Cd2Sn2STe3 (P4mm)

This crystal was modelled from Pb2Sn2STe3 (P4mm; itself made from Pb4SSe3 by substitution) by replacing Pb by Cd.

How was it computed?
We optimised the atoms and lattice with plane-wave r2SCAN in VASP, keeping the symmetry. For comparison we relaxed it with PBEsol (VASP), the machine-learned potential PET-OMat-S and LAK (VASP).

Computing times, on virtual CPUs of a shared AMD EPYC server
Method | k-points | One run
r2SCAN (VASP) | 8×8×3 | 4.7 min on 1 CPU
PBEsol (VASP) | 8×8×3 | 95 s on 1 CPU
v2-sregTM (VASP) | 8×8×3 | 3.5 min on 1 CPU
LAK (VASP) | 8×8×3 | 4.1 min on 2 CPUs
HSE06 (VASP) | 5×5×2 | 9.2 min on 16 CPUs
PET-OMat-S | n/a | under 1 s on 1 CPU
One run is the wall time to compute the 8-atom cell from scratch, at fixed geometry with those k-points, plus any analysis of its bands, orbitals and charges, which differs between methods.

A machine-learned potential finds that this structure, once disturbed, distorts and gains at least 59 meV per atom. The formation energy's elemental references include the S8 molecule. Optical values are for the mean permittivity over polarisations, from direct transitions, broadened by 0.1 eV or more, and lack excitons, local fields and phonons. They have a k-mesh of their own (12×12×6), which can leave them a few per cent off. Free electrons have Gaussian fillings of 0.2 eV here, and an assumed damping of 0.1 eV. In tests on known metals, the reflectance of orange or red light was typically 5 points off, but up to 30 in coloured ones such as copper and gold. In tests on known crystals, the index and extinction at 193 nm were typically 0.1 off, and at times 0.6. The density of states is a broadened average over interpolated bands, and can be 20% or more from the value at the Fermi level itself.

What does the calculation predict?
Property | r2SCAN | PBEsol | PET-OMat-S | LAK
Formation energy (eV/atom) | −0.338 | −0.284 | −0.305 | −0.327
Volume per atom (Å³) | 29.34 | 27.48 | 30.30 | 31.99
Reflectance at 589 nm (%) | 46.8 | 57.5 | n/a | 43.4
Refractive index at 589 nm | 4.24 | 4.35 | n/a | 3.86
Extinction coefficient at 193 nm | 1.95 | 1.90 | n/a | 1.85
Density of states at E_F (states/eV per atom) | 0.24 | 0.28 | n/a | 0.24

It has no band gap in r2SCAN.

What is known of its stability?
At 0 K, PET-OMat-S finds it unstable, with imaginary vibration at the zone centre (down to 72i cm⁻¹).

Where are the atoms?
Tetragonal, P4mm (No. 99), with a = 4.247 Å, c = 13.012 Å
S 1a (0, 0, 0.4805)
Sn 1a (0, 0, 0.2797), 1b (1/2, 1/2, 0.4996)
Te 1b (1/2, 1/2, 0.2433), 1a (0, 0, 0.9887), 1b (1/2, 1/2, 0.7293)
Cd 1b (1/2, 1/2, 0.0110), 1a (0, 0, 0.7679)